Relaxed structures: Nb2W2Mo

Films of Nb2W2Mo with (100) faces were cut to different thicknesses. Each has the bulk's composition, and bare surfaces. Indices refer to the conventional cell of the ordered crystal (C2/m). The in-plane lattice was held at the bulk's, and all atoms relaxed.

Nb2W2Mo (C2/m), relaxed in LDA (GPAW):
{"group": "C2/m", "cell": {"a": 13.025, "b": 4.475, "c": 2.745, "beta": 97.94}, "sites": [["Mo", "2b", 0, 0.5, 0], ["Nb", "4i", 0.1982, 0.5, 0.8023], ["W", "4i", 0.0971, 0, 0.3987]]}

The (100) surface of Nb2W2Mo (C2/m), 6.5 Å film, relaxed in LDA (GPAW):
5
Lattice="4.4753 0 0 0 2.7447 0 0 0 18.1264" pbc="T T F"
Nb 0 2.622 6.627
W 2.238 0.916 7.826
Mo 0 1.842 9.063
W 2.238 0.022 10.301
Nb 0 1.061 11.499

The (100) surface of Nb2W2Mo (C2/m), 12.9 Å film, relaxed in LDA (GPAW):
10
Lattice="4.4753 0 0 0 2.7447 0 0 0 24.5924" pbc="T T F"
Nb 0 2.608 6.648
W 2.238 0.912 7.821
Mo 0 1.835 9.05
W 2.238 0.02 10.326
Nb 0 0.947 11.636
Nb 2.238 1.833 12.956
W 0 0.015 14.266
Mo 2.238 0.945 15.542
W 0 1.868 16.771
Nb 2.238 0.171 17.944

The (100) surface of Nb2W2Mo (C2/m), 19.4 Å film, relaxed in LDA (GPAW):
15
Lattice="4.4753 0 0 0 2.7447 0 0 0 31.0584" pbc="T T F"
Nb 0 2.609 6.656
W 2.238 0.91 7.832
Mo 0 1.839 9.057
W 2.238 0.02 10.329
Nb 0 0.944 11.644
Nb 2.238 1.837 12.97
W 0 0.016 14.271
Mo 2.238 0.938 15.529
W 0 1.861 16.787
Nb 2.238 0.039 18.089
Nb 0 0.933 19.415
W 2.238 1.856 20.729
Mo 0 0.038 22.001
W 2.238 0.967 23.226
Nb 0 2.013 24.402
